Crystal record: Al7Pt (P4/mmm)

This crystal was built from Fe7Pt (P4/mmm; itself made from PtNi3 by substitution) by replacing Fe by Ni, then replacing Ni by Al.

Structure relaxed by PBEsol in the program VASP. Relaxed separately: the machine-learned potential SevenNet-l3i5.

Computing times, on virtual CPUs of a shared Intel Xeon server
Method | k-points | One run
PBEsol (VASP) | 9×9×5 | not given
r2SCAN (Quantum ESPRESSO) | 9×9×5 | 3.8 min on 8 CPUs
OFR2 (VASP) | 9×9×5 | not given
SevenNet-l3i5 | n/a | under 1 s on 1 CPU
One run is the wall time to compute the 8-atom cell from scratch, at fixed geometry with those k-points, plus any analysis of its bands, orbitals and charges, which differs between methods.

The density of states is a broadened average over interpolated bands, and can be 20% or more from the value at the Fermi level itself.

The crystal is tetragonal (P4/mmm). Its primitive cell in POSCAR format:
Al7Pt
1.0
3.9602 0 0
0 3.9602 0
0 0 7.9032
Al Pt
7 1
Direct
0 0.5 0.24
0.5 0.5 0
0.5 0 0.24
0 0.5 0.76
0.5 0.5 0.5
0.5 0 0.76
0 0 0.5
0 0 0

Property | Method and value
Formation energy (eV/atom) | PBEsol gives −0.261, SevenNet-l3i5 gives −0.213
Volume per atom (Å³) | PBEsol gives 15.49, SevenNet-l3i5 gives 15.87
Density of states at E_F (states/eV per atom) | PBEsol gives 0.33

It has no band gap in PBEsol, and the states at the Fermi level are mainly Al p, Pt d and Al s.

At 0 K, SevenNet-l3i5 finds it unstable, with imaginary vibration at the zone centre (down to 87i cm⁻¹).